Relaxed structures: SnGe2O6

In SnGe2O6, one Sn atom in 4 was replaced by Ag, Ta or Bi. All runs used one cell of 36 atoms, in which the atoms and the lattice relaxed.

SnGe2O6 (C2), relaxed in r2SCAN+D3(BJ)-ATM:
{"group": "C2", "cell": {"a": 9.07, "b": 4.903, "c": 5.833, "beta": 90.07}, "sites": [["Ge", "4c", 0.2237, 0.2216, 0.3412], ["O", "4c", 0.0496, 0.3301, 0.259], ["O", "4c", 0.1566, 0.7952, 0.8851], ["O", "4c", 0.2143, 0.872, 0.4023], ["Sn", "2a", 0, 0.5623, 0]]}

Ag substituting for Sn in SnGe2O6 (C2), 1 in 4, spin-polarized, relaxed in r2SCAN:
36
Lattice="0.09 4.9431 6.0102 0.09 -4.9431 6.0102 8.7985 0 0.1388" pbc="T T T"
O 4.807 -0.564 1.954
Ge 2.093 1.081 2.074
Ge 6.375 -1.279 2.291
O 1.883 -0.577 2.581
O 6.35 1.876 2.607
O 2.704 1.959 3.471
O 7.114 -0.549 3.709
Ge 2.529 -1.386 3.996
Ge 6.946 1.156 4.086
O 4.11 -0.879 4.519
O 8.377 -3.321 4.594
O 8.503 1.733 4.589
O 1.574 3.888 5.326
O 1.522 -1.103 5.399
O 5.857 1.448 5.433
O 5.861 -3.74 5.556
Sn 0.09 -2.266 6.01
Sn 0.09 2.827 6.01
Sn 4.489 0.22 6.08
Ag 4.489 4.679 6.08
O 3.117 -3.74 6.604
O 3.121 1.448 6.727
O 7.456 -1.103 6.76
O 7.404 3.888 6.834
O 0.601 -3.321 7.565
O 4.869 -0.879 7.64
O 0.476 1.733 7.57
Ge 2.032 1.156 8.073
Ge 6.45 -1.386 8.164
O 1.864 -0.549 8.45
O 6.274 1.959 8.688
O 7.095 -0.577 9.578
O 2.629 1.876 9.552
Ge 2.604 -1.279 9.868
Ge 6.885 1.081 10.085
O 4.171 -0.564 10.206

Ag substituting for Sn in SnGe2O6 (C2), 1 in 4, spin-polarized, relaxed in PBEsol:
36
Lattice="0.0447 4.9488 6.0235 0.0447 -4.9488 6.0235 8.8052 0 0.0727" pbc="T T T"
O 4.804 -0.524 1.892
Ge 2.032 1.081 2.115
Ge 6.38 -1.28 2.21
O 6.308 1.855 2.547
O 1.805 -0.593 2.605
O 2.668 1.948 3.528
O 7.092 -0.573 3.663
Ge 2.479 -1.404 4.015
Ge 6.908 1.142 4.042
O 8.418 -3.32 4.484
O 4.08 -0.872 4.487
O 8.483 1.717 4.53
O 5.832 1.448 5.407
O 1.518 3.92 5.351
O 5.893 -3.735 5.465
O 1.501 -1.13 5.45
Sn 0.045 -2.301 6.023
Sn 0.045 2.821 6.023
Sn 4.447 0.23 6.06
Ag 4.447 4.843 6.06
O 3.001 -3.735 6.654
O 7.394 -1.13 6.67
O 3.062 1.448 6.713
O 7.377 3.92 6.769
O 0.477 -3.32 7.636
O 4.814 -0.872 7.633
O 0.411 1.717 7.59
Ge 6.415 -1.404 8.105
Ge 1.987 1.142 8.077
O 1.803 -0.573 8.457
O 6.226 1.948 8.592
O 7.09 -0.593 9.515
O 2.586 1.855 9.572
Ge 2.515 -1.28 9.91
Ge 6.862 1.081 10.004
O 4.091 -0.524 10.227

Ag substituting for Sn in SnGe2O6 (C2), 1 in 4, spin-polarized, relaxed in r2SCAN+D3(BJ)-ATM:
36
Lattice="0.0884 4.912 5.9999 0.0884 -4.912 5.9999 8.6844 0 0.138" pbc="T T T"
O 4.712 -0.553 1.96
Ge 2.063 1.071 2.072
Ge 6.278 -1.275 2.292
O 1.841 -0.588 2.572
O 6.256 1.847 2.598
O 2.693 1.932 3.471
O 7.044 -0.562 3.703
Ge 2.511 -1.382 3.983
Ge 6.874 1.144 4.075
O 4.095 -0.879 4.5
O 8.295 -3.297 4.573
O 8.431 1.722 4.569
O 1.579 3.876 5.327
O 1.526 -1.081 5.399
O 5.8 1.453 5.43
O 5.791 -3.696 5.553
Sn 0.088 -2.243 6
Sn 0.088 2.818 6
Sn 4.431 0.223 6.069
Ag 4.431 4.65 6.069
O 3.07 -3.696 6.585
O 7.335 -1.081 6.739
O 3.062 1.453 6.708
O 7.282 3.876 6.811
O 0.566 -3.297 7.565
O 4.767 -0.879 7.638
O 0.43 1.722 7.568
Ge 1.988 1.144 8.063
Ge 6.351 -1.382 8.155
O 1.818 -0.562 8.435
O 6.168 1.932 8.667
O 2.606 1.847 9.54
O 7.02 -0.588 9.566
Ge 2.583 -1.275 9.846
Ge 6.798 1.071 10.066
O 4.149 -0.553 10.178

Ta substituting for Sn in SnGe2O6 (C2), 1 in 4, relaxed in r2SCAN:
36
Lattice="-0.011 4.9504 5.8433 -0.011 -4.9504 5.8433 9.3783 0 -0.0174" pbc="T T T"
O 5.342 -0.804 1.321
Ge 6.885 -1.381 1.99
Ge 2.09 1.087 2.011
O 2.082 -0.63 2.342
O 6.699 1.854 2.317
O 7.244 -0.604 3.51
O 2.692 1.87 3.47
Ge 7.214 1.128 3.848
Ge 2.594 -1.373 3.869
O 4.187 -0.846 4.331
O 8.823 1.602 4.308
O 8.8 -3.299 4.368
O 6.025 -3.632 5.082
O 6.089 1.499 5.136
O 1.354 3.916 5.104
O 1.475 -1.003 5.16
Ta 4.678 -4.659 5.835
Sn -0.011 -2.095 5.843
Sn 4.678 0.322 5.835
Sn -0.011 2.715 5.843
O 7.881 -1.003 6.509
O 3.267 1.499 6.533
O 3.331 -3.632 6.587
O 8.002 3.916 6.565
O 0.556 -3.299 7.301
O 5.169 -0.846 7.338
O 0.534 1.602 7.361
Ge 6.763 -1.373 7.8
Ge 2.142 1.128 7.821
O 2.112 -0.604 8.159
O 6.665 1.87 8.199
O 7.274 -0.63 9.327
O 2.657 1.854 9.352
Ge 2.471 -1.381 9.679
Ge 7.266 1.087 9.658
O 4.014 -0.804 10.348

Ta substituting for Sn in SnGe2O6 (C2), 1 in 4, relaxed in PBEsol:
36
Lattice="-0.0053 4.9554 5.8572 -0.0053 -4.9554 5.8572 9.3783 0 -0.0083" pbc="T T T"
O 5.341 -0.802 1.325
Ge 6.894 -1.38 1.998
Ge 2.087 1.091 2.023
O 2.074 -0.639 2.344
O 6.702 1.848 2.317
O 7.245 -0.614 3.537
O 2.696 1.863 3.496
Ge 2.593 -1.371 3.886
Ge 7.217 1.131 3.865
O 4.202 -0.849 4.336
O 8.843 1.594 4.315
O 8.827 -3.306 4.369
O 6.031 -3.629 5.103
O 1.352 3.936 5.13
O 1.481 -0.992 5.194
O 6.097 1.514 5.168
Ta 4.684 -4.66 5.853
Sn -0.005 -2.108 5.857
Sn 4.684 0.318 5.853
Sn -0.005 2.706 5.857
O 7.887 -0.992 6.512
O 3.271 1.514 6.538
O 3.337 -3.629 6.603
O 8.016 3.936 6.576
O 0.54 -3.306 7.337
O 5.165 -0.849 7.37
O 0.524 1.594 7.391
Ge 6.775 -1.371 7.82
Ge 2.15 1.131 7.841
O 2.123 -0.614 8.169
O 6.672 1.863 8.21
O 7.293 -0.639 9.362
O 2.666 1.848 9.389
Ge 2.474 -1.38 9.708
Ge 7.281 1.091 9.683
O 4.027 -0.802 10.381

Ta substituting for Sn in SnGe2O6 (C2), 1 in 4, relaxed in r2SCAN+D3(BJ)-ATM:
36
Lattice="-0.0112 4.9126 5.8195 -0.0112 -4.9126 5.8195 9.291 0 -0.0178" pbc="T T T"
O 5.261 -0.799 1.335
Ge 6.809 -1.376 1.983
Ge 2.052 1.072 2.001
O 2.053 -0.647 2.32
O 6.625 1.819 2.299
O 7.195 -0.619 3.507
O 2.672 1.835 3.462
Ge 7.162 1.114 3.832
Ge 2.587 -1.368 3.85
O 8.755 -3.273 4.337
O 4.184 -0.841 4.295
O 8.773 1.586 4.278
O 5.992 -3.585 5.077
O 6.051 1.507 5.126
O 1.36 3.908 5.095
O 1.489 -0.974 5.15
Ta 4.634 -4.611 5.811
Sn -0.011 -2.057 5.819
Sn 4.634 0.33 5.811
Sn -0.011 2.708 5.819
O 3.277 -3.585 6.544
O 7.78 -0.974 6.471
O 3.218 1.507 6.495
O 7.908 3.908 6.526
O 0.513 -3.273 7.284
O 5.084 -0.841 7.326
O 0.496 1.586 7.344
Ge 6.682 -1.368 7.771
Ge 2.107 1.114 7.789
O 2.074 -0.619 8.114
O 6.596 1.835 8.159
O 7.215 -0.647 9.301
O 2.643 1.819 9.322
Ge 2.459 -1.376 9.638
Ge 7.217 1.072 9.62
O 4.008 -0.799 10.286

Bi substituting for Sn in SnGe2O6 (C2), 1 in 4, spin-polarized, relaxed in r2SCAN:
36
Lattice="-0.0233 4.9264 5.8633 -0.0233 -4.9264 5.8633 9.2886 0 -0.0374" pbc="T T T"
O 5.16 -0.898 1.509
Ge 6.774 -1.371 1.948
Ge 1.956 1.1 2.049
O 6.636 1.843 2.335
O 1.965 -0.621 2.377
O 7.298 -0.622 3.454
O 2.491 1.828 3.558
Ge 7.169 1.085 3.836
Ge 2.497 -1.375 3.879
O 8.894 -3.319 4.277
O 8.735 1.628 4.343
O 4.079 -0.863 4.375
O 6.269 -3.366 5.11
O 6.033 1.411 5.122
O 1.383 -1.032 5.18
O 1.394 3.919 5.191
Bi 4.621 -4.488 5.845
Sn 4.621 0.29 5.845
Sn -0.023 -2.191 5.863
Sn -0.023 2.767 5.863
O 7.859 -1.032 6.509
O 7.848 3.919 6.499
O 2.973 -3.366 6.579
O 3.209 1.411 6.567
O 5.163 -0.863 7.314
O 0.507 1.628 7.346
O 0.348 -3.319 7.413
Ge 6.745 -1.375 7.81
Ge 2.073 1.085 7.853
O 6.751 1.828 8.131
O 1.944 -0.622 8.235
O 7.277 -0.621 9.312
O 2.606 1.843 9.354
Ge 7.286 1.1 9.64
Ge 2.468 -1.371 9.741
O 4.082 -0.898 10.18

Bi substituting for Sn in SnGe2O6 (C2), 1 in 4, spin-polarized, relaxed in PBEsol:
36
Lattice="-0.0052 4.9347 5.8875 -0.0052 -4.9347 5.8875 9.2625 0 -0.009" pbc="T T T"
O 5.134 -0.901 1.565
Ge 6.764 -1.37 1.988
Ge 1.963 1.106 2.056
O 1.97 -0.626 2.383
O 6.617 1.842 2.366
O 7.303 -0.626 3.503
O 2.497 1.826 3.58
Ge 2.507 -1.373 3.898
Ge 7.165 1.094 3.878
O 8.897 -3.331 4.317
O 4.106 -0.868 4.386
O 8.749 1.635 4.371
O 6.251 -3.366 5.167
O 1.401 -1.023 5.219
O 6.039 1.425 5.187
O 1.414 3.938 5.23
Bi 4.626 -4.531 5.883
Sn -0.005 -2.204 5.888
Sn 4.626 0.273 5.883
Sn -0.005 2.765 5.888
O 7.851 -1.023 6.547
O 7.838 3.938 6.536
O 3.001 -3.366 6.599
O 3.213 1.425 6.579
O 0.355 -3.331 7.449
O 5.146 -0.868 7.38
O 0.503 1.635 7.395
Ge 6.745 -1.373 7.868
Ge 2.087 1.094 7.888
O 6.755 1.826 8.186
O 1.95 -0.626 8.263
O 7.283 -0.626 9.383
O 2.635 1.842 9.4
Ge 7.289 1.106 9.711
Ge 2.488 -1.37 9.778
O 4.118 -0.901 10.201

Bi substituting for Sn in SnGe2O6 (C2), 1 in 4, spin-polarized, relaxed in r2SCAN+D3(BJ)-ATM:
36
Lattice="-0.038 4.8961 5.8442 -0.038 -4.8961 5.8442 9.1806 0 -0.0611" pbc="T T T"
O 5.059 -0.889 1.492
Ge 6.67 -1.372 1.923
Ge 1.909 1.086 2.042
O 6.532 1.814 2.301
O 1.914 -0.637 2.355
O 7.21 -0.639 3.431
O 2.482 1.797 3.546
Ge 7.086 1.07 3.801
Ge 2.467 -1.373 3.858
O 8.82 -3.292 4.224
O 4.052 -0.859 4.339
O 8.655 1.613 4.293
O 6.224 -3.333 5.091
O 5.969 1.422 5.097
O 1.369 -1.002 5.165
O 1.383 3.906 5.174
Bi 4.552 -4.427 5.814
Sn -0.038 -2.161 5.844
Sn 4.552 0.307 5.814
Sn -0.038 2.76 5.844
O 2.881 -3.333 6.536
O 7.736 -1.002 6.462
O 3.135 1.422 6.53
O 7.721 3.906 6.454
O 5.052 -0.859 7.288
O 0.45 1.613 7.334
O 0.284 -3.292 7.403
Ge 6.637 -1.373 7.769
Ge 2.019 1.07 7.826
O 6.623 1.797 8.081
O 1.894 -0.639 8.196
O 7.19 -0.637 9.272
O 2.573 1.814 9.327
Ge 7.196 1.086 9.585
Ge 2.435 -1.372 9.704
O 4.046 -0.889 10.136
